Relaxed structures: Sc2ZnSnO6

A uniaxial stress strained Sc2ZnSnO6 along [0001]. Positive strain is tensile. The atoms and the rest of the lattice relaxed, so that the only stress is the imposed one.

Sc2ZnSnO6 (R3), relaxed in r2SCAN:
{"group": "R3", "cell": {"a": 5.305, "c": 14.269}, "sites": [["O", "9b", 0.0023, 0.7047, 0.8851], ["O", "9b", 0.0294, 0.3567, 0.049], ["Sc", "3a", 0, 0, 0.2808], ["Sc", "3a", 0, 0, 0.7777], ["Sn", "3a", 0, 0, 0.9862], ["Zn", "3a", 0, 0, 0.4992]]}

Sc2ZnSnO6 (R3), relaxed in PBEsol:
{"group": "R3", "cell": {"a": 5.296, "c": 14.228}, "sites": [["O", "9b", 0.0037, 0.3073, 0.6175], ["O", "9b", 0.0383, 0.6703, 0.7821], ["Sc", "3a", 0, 0, 0.222], ["Sc", "3a", 0, 0, 0.7194], ["Sn", "3a", 0, 0, 0.0132], ["Zn", "3a", 0, 0, 0.5006]]}

Sc2ZnSnO6 (R3), -2% uniaxial strain along [0001], relaxed in r2SCAN:
{"group": "R3", "cell": {"a": 5.331, "c": 13.984}, "sites": [["O", "9b", 0.0015, 0.7049, 0.8849], ["O", "9b", 0.0311, 0.3576, 0.0495], ["Sc", "3a", 0, 0, 0.2795], ["Sc", "3a", 0, 0, 0.7765], ["Sn", "3a", 0, 0, 0.9872], ["Zn", "3a", 0, 0, 0.4994]]}

Sc2ZnSnO6 (R3), -2% uniaxial strain along [0001], relaxed in PBEsol:
{"group": "R3", "cell": {"a": 5.323, "c": 13.943}, "sites": [["O", "9b", 0.0046, 0.3065, 0.617], ["O", "9b", 0.0385, 0.6695, 0.7822], ["Sc", "3a", 0, 0, 0.2234], ["Sc", "3a", 0, 0, 0.7206], ["Sn", "3a", 0, 0, 0.0121], ["Zn", "3a", 0, 0, 0.5002]]}

Sc2ZnSnO6 (R3), -1% uniaxial strain along [0001], relaxed in r2SCAN:
{"group": "R3", "cell": {"a": 5.318, "c": 14.127}, "sites": [["O", "9b", 0.0065, 0.3095, 0.6174], ["O", "9b", 0.0381, 0.6685, 0.7817], ["Sc", "3a", 0, 0, 0.2229], ["Sc", "3a", 0, 0, 0.7198], ["Sn", "3a", 0, 0, 0.0133], ["Zn", "3a", 0, 0, 0.5007]]}

Sc2ZnSnO6 (R3), -1% uniaxial strain along [0001], relaxed in PBEsol:
{"group": "R3", "cell": {"a": 5.31, "c": 14.086}, "sites": [["O", "9b", 0.0042, 0.3069, 0.6172], ["O", "9b", 0.0384, 0.6699, 0.7821], ["Sc", "3a", 0, 0, 0.2227], ["Sc", "3a", 0, 0, 0.72], ["Sn", "3a", 0, 0, 0.0127], ["Zn", "3a", 0, 0, 0.5005]]}

Sc2ZnSnO6 (R3), +1% uniaxial strain along [0001], relaxed in r2SCAN:
{"group": "R3", "cell": {"a": 5.292, "c": 14.412}, "sites": [["O", "9b", 0.0027, 0.7046, 0.8851], ["O", "9b", 0.0285, 0.3563, 0.0487], ["Sc", "3a", 0, 0, 0.2814], ["Sc", "3a", 0, 0, 0.7783], ["Sn", "3a", 0, 0, 0.9856], ["Zn", "3a", 0, 0, 0.4993]]}

Sc2ZnSnO6 (R3), +1% uniaxial strain along [0001], relaxed in PBEsol:
{"group": "R3", "cell": {"a": 5.283, "c": 14.37}, "sites": [["O", "9b", 0.0032, 0.3077, 0.6177], ["O", "9b", 0.0382, 0.6707, 0.782], ["Sc", "3a", 0, 0, 0.2215], ["Sc", "3a", 0, 0, 0.7188], ["Sn", "3a", 0, 0, 0.0137], ["Zn", "3a", 0, 0, 0.5007]]}

Sc2ZnSnO6 (R3), +2% uniaxial strain along [0001], relaxed in r2SCAN:
{"group": "R3", "cell": {"a": 5.28, "c": 14.555}, "sites": [["O", "9b", 0.0031, 0.7045, 0.8852], ["O", "9b", 0.0275, 0.3558, 0.0484], ["Sc", "3a", 0, 0, 0.282], ["Sc", "3a", 0, 0, 0.7787], ["Sn", "3a", 0, 0, 0.9851], ["Zn", "3a", 0, 0, 0.4996]]}

Sc2ZnSnO6 (R3), +2% uniaxial strain along [0001], relaxed in PBEsol:
{"group": "R3", "cell": {"a": 5.271, "c": 14.513}, "sites": [["O", "9b", 0.0045, 0.7048, 0.8847], ["O", "9b", 0.028, 0.3586, 0.0487], ["Sc", "3a", 0, 0, 0.2817], ["Sc", "3a", 0, 0, 0.779], ["Sn", "3a", 0, 0, 0.9858], ["Zn", "3a", 0, 0, 0.4995]]}

Sc2ZnSnO6 (R3), +2% uniaxial strain along [0001], other dimensions held, relaxed in r2SCAN:
{"group": "R3", "cell": {"a": 5.305, "c": 14.555}, "sites": [["O", "9b", 0.0036, 0.7051, 0.8851], ["O", "9b", 0.0268, 0.3553, 0.048], ["Sc", "3a", 0, 0, 0.2823], ["Sc", "3a", 0, 0, 0.7784], ["Sn", "3a", 0, 0, 0.9851], ["Zn", "3a", 0, 0, 0.501]]}

Sc2ZnSnO6 (R3), +2% uniaxial strain along [0001], other dimensions held, relaxed in PBEsol:
{"group": "R3", "cell": {"a": 5.296, "c": 14.513}, "sites": [["O", "9b", 0.0049, 0.7054, 0.8847], ["O", "9b", 0.0273, 0.358, 0.0483], ["Sc", "3a", 0, 0, 0.282], ["Sc", "3a", 0, 0, 0.7787], ["Sn", "3a", 0, 0, 0.9857], ["Zn", "3a", 0, 0, 0.5007]]}
